CoPdNi2 (C2/m)

The starting structure is that of Ni (Fm-3m), with 1/4 of the Ni replaced by Pd and 1/4 of the Ni replaced by Co in one ordered arrangement.

The DFT code relaxed the cell in PBE, with the DFT code's soft PAW datasets, plane waves to 420 eV, Gaussian smearing of 0.1 eV. A copy was also relaxed with the machine-learned potential MACE-MPA-0.

Computing times, on virtual CPUs of a shared Intel Xeon (Granite Rapids) server
Method | k-points | One run
PBE | 15×15×9 | 46 s on 16 CPUs
MACE-MPA-0 | n/a | under 1 s on 1 CPU
One run is the wall time to compute the 4-atom cell from scratch, at fixed geometry with those k-points, plus any analysis of its bands, orbitals and charges, which differs between methods.

The density of states is a broadened average over interpolated bands, and can be 20% or more from the value at the Fermi level itself. The Fermi velocity is from interpolated bands, which at times puts it 10 to 20% too low. Bulk CoPdNi2 was computed with parallel spins. At its relaxed geometry under PBE, the lower of two antiparallel starts ends about 50 meV per magnetic atom higher, and no other order was tried.

The crystal is monoclinic (C2/m). Its primitive cell in JSON:
{"lattice_angstrom": [[4.2416, -1.3009, -0.022], [4.2416, 1.3009, -0.022], [-0.7938, 0.0, 4.4133]], "species": ["Co", "Ni", "Ni", "Pd"], "fractional": [[0.0, 0.0, 0.0], [0.2548, 0.2548, 0.7659], [0.7452, 0.7452, 0.2341], [0.5, 0.5, 0.5]]}

Property | PBE | MACE-MPA-0
Formation energy (eV/atom) | 0.052 | 0.058
Spin moment per atom (μB) | 0.87 | n/a
Volume per atom (Å³) | 12.16 | 12.23
Bulk modulus (GPa) | n/a | 192
Density of states at E_F (states/eV per atom) | 1.25 | n/a
Mean Fermi velocity (10⁵ m/s) | 2.6 | n/a

It has no band gap in PBE, and the states at the Fermi level are mainly Ni d and Co d.

At 0 K, MACE-MPA-0 finds no imaginary vibration in a supercell of 32 atoms. In PBE it is unstable against its elements.